Trigonal Co3Pt2 from first principles

Co3Pt2 was derived from Co3Ni2 (P-3m1; itself made from Co by substitution) by replacing Ni by Pt.

We optimised the atoms and lattice with plane-wave PBEsol in VASP, keeping the symmetry. For comparison we relaxed it with the machine-learned potential PET-OMat-S.

Computing times, on virtual CPUs of a shared AMD EPYC server
Method | k-points | One run
PBEsol (VASP) | 15×15×2 | not given
PET-OMat-S | n/a | under 1 s on 1 CPU
PBEsol+DMFT (w2dynamics) | 20×20×2 | 11 min on 16 CPUs
One run is the wall time to compute the 10-atom cell from scratch, at fixed geometry with those k-points, plus any analysis of its bands, orbitals and charges, which differs between methods. DMFT's k-points and times are for primitive cells, which can have fewer atoms, and one run covers its bands and all the iterations of its loop.

The anisotropy is the energy with the spins across an axis, as a mean over such directions, less that with them along it. Here that axis is the crystal's main axis of symmetry. It is the spin-orbit part alone, with no dipolar or shape energy, for a perfectly ordered crystal at 0 K, from the magnetic force theorem on a finer k-mesh than the one listed (in the first method, 28×28×3). In tests on 17 metals, PBEsol gave the measured sign for 16, but came within a factor of two for only 10. The spins were started parallel, and another order may lie lower.

The crystal is trigonal, P-3m1 (No. 164), with a = 2.625 Å, c = 21.107 Å. Its sites are Co 2d (2/3, 1/3, 0.3640), 2d (1/3, 2/3, 0.2752), 2d (1/3, 2/3, 0.4553); Pt 2d (2/3, 1/3, 0.1749), 2d (1/3, 2/3, 0.0581).

Method | Formation energy (eV/atom) | Spin moment per atom (μB) | Volume per atom (Å³) | Magnetocrystalline anisotropy (positive for an easy axis), in meV/atom
PBEsol | 0.079 | 1.08 | 12.60 | 0.153
PET-OMat-S | 0.054 | n/a | 13.12 | n/a

It has no band gap in PBEsol, and the states at the Fermi level are mainly Co d and Pt d. With levels on about a quarter more k-points along each axis than its usual fine mesh, PBEsol gives a magnetocrystalline anisotropy (positive for an easy axis) of 0.123 meV/atom. LDA in the program Quantum ESPRESSO disagrees on the spin moment per atom, giving 0.00 μB. r2SCAN-L in the program VASP has no result, as it failed a test of convergence. Dynamical mean-field theory (PBEsol+DMFT in w2dynamics; U = 7.3 eV and J = 0.88 eV on Co d) describes the paramagnet at 600 K. Such results depend on U and J. The paramagnet is a metal whose quasiparticles are damped, so its mass enhancement is rough. It has a mass enhancement of 2.4 and unscreened d moments of up to 1.2 μB.

At 0 K, PET-OMat-S finds a vibration that is very soft or unstable. In PBEsol it is unstable against its elements.